Orthorhombic In3Ga3As2Sb4 from first principles

The starting structure is that of GaSb (F-43m), with 1/3 of the Sb replaced by As and 1/2 of the Ga replaced by In in one ordered arrangement.

How was it computed?
Our DFT code relaxed the cell in r2SCAN, with our DFT code's soft PAW datasets, plane waves to 500 eV, Gaussian smearing of 0.1 eV. That geometry also served for the hybrid HSE06 (our DFT code).

Computing times, on virtual CPUs of a shared AMD EPYC server
Method | k-points | One run
r2SCAN (our DFT code) | 7×7×2 | 2 min on 2 CPUs
TPSS (VASP) | 7×7×2 | not given
HSE06 (our DFT code) | 7×7×2 | 4.7 min on 8 CPUs
One run is the wall time to compute the 12-atom cell from scratch, at fixed geometry with those k-points, plus any analysis of its bands, orbitals and charges, which differs between methods.

Spin-orbit coupling is left out of the properties listed below, though the crystal holds Sb. For the thermal conductivity, force constants were fitted to randomly displaced supercells, with k-meshes of their own, for the phonons' Boltzmann equation with three-phonon, four-phonon and isotope scattering. The crystal is perfect, ordered and at its 0 K volume, and conduction and scattering by electrons are left out. With r2SCAN or PBEsol, half of about 90 measured crystals came within a fifth and nine in ten within a factor of 2, not counting the softest and most anharmonic, for which no value is given. Where a gap was too narrow for Born charges, long-range dipole forces are left out, which in tests changed a value by up to about 10%. A random alloy can conduct several times less than an ordered one, and tens of times less if its masses differ widely. A learned potential lacks long-range dipole forces, and is typically 10 to 25% from DFT.

Where are the atoms?
The crystal is orthorhombic (Pmm2). Its primitive cell in extended XYZ format, in Å:
12
Lattice="4.3767 0 0 0 4.3769 0 0 0 18.6412" pbc="T T T"
Ga 2.188 2.188 3.394
Ga 0 0 6.427
Ga 0 0 12.075
As 2.188 0 7.732
As 0 2.188 10.766
In 0 0 0.139
In 2.188 2.188 9.249
In 2.188 2.188 15.318
Sb 2.188 0 1.881
Sb 0 2.188 4.911
Sb 2.188 0 13.582
Sb 0 2.188 17.05

What does the calculation predict?
Property | r2SCAN | HSE06
Band gap (eV) | 0.00 | 0.21
Formation energy (eV/atom) | −0.259 | n/a
Volume per atom (Å³) | 29.76 | n/a
Mean lattice thermal conductivity at 300 K (W/(m K)) | 9.03 | n/a

It has no band gap in r2SCAN. PBEsol in our DFT code disagrees on the formation energy, giving −0.115 eV/atom. The machine-learned potential PET-OMAD-S disagrees on the mean lattice thermal conductivity at 300 K, giving 6.38 W/(m K).

What is known of its stability?
At 0 K, r2SCAN finds no imaginary vibration at the zone centre.